Crystal record: Na2YScSeS3 (Pm)

Na2YScSeS3 was derived from Na2YScSe4 (P2/m) by replacing 75% of the Se by S in an ordered pattern.

We optimised the atoms and lattice with plane-wave r2SCAN in our DFT code, keeping the symmetry. We then ran the hybrid RS-DDH (VASP) on the result. For comparison we relaxed it with the hybrid HSE06 (our DFT code) and PBEsol (our DFT code).

Computing times, on virtual CPUs of a shared AMD EPYC server
Method | k-points | One run
r2SCAN (our DFT code) | 4×6×4 | 62 s on 1 CPU
PBEsol (our DFT code) | 4×6×4 | 35 s on 1 CPU
r2SCAN+D3(BJ) (our DFT code) | 4×6×4 | 28 s on 1 CPU
RS-DDH (VASP) | 2×4×2 | not given
HSE06 (our DFT code) | 3×4×3 | 1.7 min on 1 CPU
One run is the wall time to compute the 8-atom cell from scratch, at fixed geometry with those k-points, plus any analysis of its bands, orbitals and charges, which differs between methods. One run of RS-DDH (VASP) leaves out the run for its permittivity. Semilocal runs correct the energies, forces and stresses of HSE06 (our DFT code) for a coarse k-mesh, and a single run's time leaves them out.

The formation energy's elemental references include the S8 molecule. RS-DDH is a range-separated dielectric-dependent hybrid on PBE, with a quarter of exact exchange within the Thomas-Fermi range and a share 1/ε∞ beyond it. By the cell's electronic permittivity in r2SCAN, 1/ε∞ is 18.9%. The HSE06 k-mesh is coarse, which can put its gap about 0.05 eV off.

Property | Method and value
Band gap (eV) | r2SCAN gives 2.14, HSE06 gives 2.76, PBEsol gives 1.64, RS-DDH gives 3.10
Formation energy (eV/atom) | r2SCAN gives −2.051, HSE06 gives −1.968, PBEsol gives −1.792
Volume per atom (Å³) | r2SCAN gives 22.11, HSE06 gives 22.15, PBEsol gives 21.58
Mean static permittivity | r2SCAN gives 14.2, PBEsol gives 15.5
Bulk modulus (GPa) | HSE06 gives 49, PBEsol gives 49
Harmonic-mean electron mass (m_e) | HSE06 gives 0.600

In r2SCAN the gap is direct; the valence edge is mainly S p and Se p; the conduction edge is mainly Sc d and Y d.

At 0 K, r2SCAN finds no imaginary vibration at the zone centre.

Monoclinic, Pm (No. 6), with a = 6.777 Å, b = 3.912 Å, c = 7.056 Å, β = 109.0°
Na 1a (0.009, 0, 0.006), 1b (0.494, 1/2, 0.002)
Sc 1a (0.495, 0, 0.494)
S 1a (0.251, 0, 0.717), 1a (0.745, 0, 0.276), 1b (0.271, 1/2, 0.279)
Se 1b (0.734, 1/2, 0.731)
Y 1b (0.001, 1/2, 0.495)

Y has 5 S at 2.73 and 1 Se at 2.83 Å; Sc has 4 S at 2.63 to 2.64 and 2 Se at 2.73 Å.